Cu4TlIn3Te8 (C2)

Cu4TlIn3Te8 was derived from CuInTe2 (I-42d) by replacing 25% of the In by Tl in an ordered pattern.

VASP relaxed the cell in PBEsol, with PBE PAW potentials (Cu, In_d, Te, Tl_d), a 500 eV cutoff, Gaussian smearing of 0.02 eV. That geometry also served for the hybrid HSE06 (VASP). A copy was also relaxed with the machine-learned potential SevenNet-l3i5.

Computing times, on virtual CPUs of a shared Intel Xeon server
Method | k-points | One run
PBEsol (VASP) | 4×4×3 | 4.6 min on 4 CPUs
r2SCAN (VASP) | 4×4×3 | 8.2 min on 8 CPUs
HSE06 (VASP) | 2×2×2 | 3.5 min on 16 CPUs
SevenNet-l3i5 | n/a | under 1 s on 1 CPU
One run is the wall time to compute the 16-atom cell from scratch, at fixed geometry with those k-points, plus any analysis of its bands, orbitals and charges, which differs between methods.

Spin-orbit coupling is left out of the properties listed below, though the crystal holds Te and Tl.

data_Cu4TlIn3Te8
_symmetry_space_group_name_H-M 'C2'
_symmetry_Int_Tables_number 5
_cell_length_a 8.767
_cell_length_b 12.435
_cell_length_c 8.771
_cell_angle_alpha 90
_cell_angle_beta 90.01
_cell_angle_gamma 90
loop_
_atom_site_label
_atom_site_fract_x
_atom_site_fract_y
_atom_site_fract_z
Cu1 0 0.4994 0
Cu2 0 0.0003 0.5
Cu3 0.2499 0.2498 0.251
Tl1 0 0.001 0
In1 0 0.4994 0.5
In2 0.248 0.7502 0.2508
Te1 0.2744 0.128 0.0186
Te2 0.2316 0.1242 0.4819
Te3 0.0175 0.3743 0.2319
Te4 0.4802 0.3735 0.2738

Tl has 4 Te at 2.88 Å; In has 4 Te at 2.81 to 2.83 Å; Cu has 4 Te at 2.54 to 2.57 Å.

Method | Band gap (eV) | Formation energy (eV/atom) | Volume per atom (Å³) | Bulk modulus (GPa)
PBEsol | 0.00 | −0.186 | 29.88 | n/a
HSE06 | 0.50 | n/a | n/a | n/a
SevenNet-l3i5 | n/a | −0.248 | 31.53 | 43

It has no band gap in PBEsol.

At 0 K, SevenNet-l3i5 finds no imaginary vibration at the zone centre.